Relaxed structures: CuAsS

Films of CuAsS with (100) faces were cut to different thicknesses. Each has the bulk's composition, and bare surfaces. The in-plane lattice was held at the bulk's, and all atoms relaxed.

CuAsS (Pnma), relaxed in LDA (GPAW):
{"group": "Pnma", "cell": {"a": 11.173, "b": 3.724, "c": 5.31}, "sites": [["As", "4c", 0.0149, 0.75, 0.6525], ["Cu", "4c", 0.1755, 0.75, 0.9354], ["S", "4c", 0.1699, 0.25, 0.1692]]}

The (100) surface of CuAsS (Pnma), 5.6 Å film, relaxed in LDA (GPAW):
6
Lattice="3.7241 0 0 0 5.3099 0 0 0 16.9205" pbc="T T F"
S 0.931 1.05 6.485
Cu 2.793 0.008 6.951
As 2.793 3.471 8.333
As 0.931 1.839 8.587
Cu 0.931 5.302 9.969
S 2.793 4.259 10.436

The (100) surface of CuAsS (Pnma), 11.2 Å film, relaxed in LDA (GPAW):
12
Lattice="3.7241 0 0 0 5.3099 0 0 0 22.5069" pbc="T T F"
S 0.931 0.956 6.5
Cu 2.793 5.221 6.92
As 2.793 3.381 8.299
As 0.931 1.756 8.609
Cu 0.931 0.274 10.433
S 2.793 4.341 10.354
Cu 2.793 2.929 12.074
S 0.931 1.686 12.153
As 2.793 4.411 13.898
As 0.931 0.726 14.208
Cu 0.931 2.566 15.587
S 2.793 3.611 16.007

The (100) surface of CuAsS (Pnma), 16.8 Å film, relaxed in LDA (GPAW):
18
Lattice="3.7241 0 0 0 5.3099 0 0 0 28.0933" pbc="T T F"
S 0.931 1.024 6.5
Cu 2.793 5.288 6.919
As 2.793 3.446 8.297
As 0.931 1.822 8.61
Cu 0.931 0.341 10.437
S 2.793 4.407 10.352
S 0.931 1.759 12.149
Cu 2.793 2.999 12.086
As 2.793 4.501 13.879
As 0.931 0.809 14.214
S 2.793 3.551 15.944
Cu 0.931 2.311 16.007
S 0.931 0.903 17.741
Cu 2.793 4.969 17.657
As 2.793 3.488 19.484
As 0.931 1.863 19.797
Cu 0.931 0.022 21.174
S 2.793 4.286 21.593

The (100) surface of CuAsS (Pnma), 22.3 Å film, relaxed in LDA (GPAW):
24
Lattice="3.7241 0 0 0 5.3099 0 0 0 33.6797" pbc="T T F"
S 0.931 0.989 6.499
Cu 2.793 5.252 6.918
As 2.793 3.411 8.296
As 0.931 1.786 8.608
Cu 0.931 0.306 10.436
S 2.793 4.373 10.351
S 0.931 1.726 12.147
Cu 2.793 2.967 12.087
As 2.793 4.47 13.879
As 0.931 0.779 14.213
S 2.793 3.52 15.944
Cu 0.931 2.279 16.008
S 0.931 0.866 17.735
Cu 2.793 4.934 17.671
As 2.793 3.434 19.467
As 0.931 1.815 19.8
S 2.793 4.381 21.533
Cu 0.931 0.312 21.592
Cu 2.793 2.961 23.244
S 0.931 1.718 23.328
As 2.793 4.441 25.071
As 0.931 0.756 25.384
Cu 0.931 2.597 26.762
S 2.793 3.643 27.181
